Relaxed structures: Sr3Rh2Zn

One point defect at a time was put into Sr3Rh2Zn: Zn vacancy; Sr interstitial. The perfect cell has 24 atoms. Its lattice was held, and the atoms relaxed.

Sr3Rh2Zn (R-3c), relaxed in r2SCAN:
{"group": "R-3c", "cell": {"a": 8.785, "c": 14.902}, "sites": [["Rh", "12c", 0, 0, 0.1629], ["Sr", "18e", 0, 0.3197, 0.75], ["Zn", "6b", 0, 0, 0]]}

Sr3Rh2Zn (R-3c), relaxed in PBEsol:
{"group": "R-3c", "cell": {"a": 8.655, "c": 14.858}, "sites": [["Rh", "12c", 0, 0, 0.1629], ["Sr", "18e", 0, 0.3196, 0.75], ["Zn", "6b", 0, 0, 0]]}

A neutral Zn vacancy in Sr3Rh2Zn (R-3c), 24-atom cell, relaxed in r2SCAN:
{"group": "R-3", "cell": {"a": 8.785, "c": 29.804}, "sites": [["Rh", "6c", 0, 0, 0.0802], ["Rh", "6c", 0, 0, 0.1672], ["Rh", "6c", 0, 0, 0.3309], ["Rh", "6c", 0, 0, 0.4182], ["Sr", "18f", 0.0002, 0.6803, 0.8752], ["Sr", "18f", 0.0069, 0.3263, 0.6261], ["Zn", "3b", 0, 0, 0.5], ["Zn", "6c", 0, 0, 0.2493]]}

A neutral Zn vacancy in Sr3Rh2Zn (R-3c), 24-atom cell, relaxed in PBEsol:
{"group": "R-3", "cell": {"a": 8.655, "c": 29.715}, "sites": [["Rh", "6c", 0, 0, 0.0794], ["Rh", "6c", 0, 0, 0.1667], ["Rh", "6c", 0, 0, 0.3307], ["Rh", "6c", 0, 0, 0.4181], ["Sr", "18f", 0.0002, 0.3196, 0.8753], ["Sr", "18f", 0.007, 0.6595, 0.293], ["Zn", "3b", 0, 0, 0.5], ["Zn", "6c", 0, 0, 0.2489]]}

A neutral Sr interstitial in Sr3Rh2Zn (R-3c), 24-atom cell, relaxed in r2SCAN:
25
Lattice="4.3923 -7.6077 0 8.7846 0 0 0 5.0718 9.9347" pbc="T T T"
Zn 8.778 -0.094 0.002
Rh 4.441 -2.565 0.057
Sr 10.309 -2.764 1.112
Sr 5.831 -5.072 1.242
Sr 5.917 0.228 1.371
Rh 8.833 0.029 2.427
Rh 8.761 -5.111 2.519
Zn 4.386 -2.442 2.481
Sr 7.456 -2.452 3.006
Sr 11.772 -5.103 3.74
Sr 2.745 0.015 3.699
Zn 8.648 -4.924 4.915
Rh 4.506 -2.551 4.902
Rh 8.62 -0.148 5.035
Sr 5.572 0.218 6.119
Sr 7.196 -2.536 6.209
Sr 10.563 -2.536 6.209
Sr 1.179 2.318 6.299
Rh 4.228 2.684 7.384
Rh 4.506 -2.521 7.516
Zn 8.648 -0.147 7.503
Sr 2.987 0.032 8.678
Sr 7.137 2.521 8.719
Sr 7.456 -2.62 9.412
Rh 8.761 0.039 9.899

A neutral Sr interstitial in Sr3Rh2Zn (R-3c), 24-atom cell, relaxed in PBEsol:
25
Lattice="4.3275 -7.4954 0 8.6549 0 0 0 4.9969 9.9052" pbc="T T T"
Zn 8.634 -0.084 0.004
Rh 4.376 -2.523 0.053
Sr 10.145 -2.713 1.131
Sr 5.747 -4.997 1.238
Sr 5.818 0.214 1.345
Rh 8.703 0.025 2.423
Rh 8.628 -5.046 2.511
Zn 4.306 -2.415 2.472
Sr 7.328 -2.418 3.016
Sr 11.592 -5.048 3.722
Sr 2.712 0.014 3.685
Zn 8.524 -4.848 4.901
Rh 4.455 -2.522 4.885
Rh 8.499 -0.153 5.016
Sr 5.488 0.212 6.118
Sr 7.108 -2.498 6.191
Sr 10.428 -2.498 6.191
Sr 1.161 2.286 6.264
Rh 4.171 2.652 7.366
Rh 4.455 -2.475 7.497
Zn 8.524 -0.149 7.48
Sr 2.937 0.051 8.66
Sr 7.04 2.484 8.696
Sr 7.328 -2.579 9.366
Rh 8.628 0.049 9.871
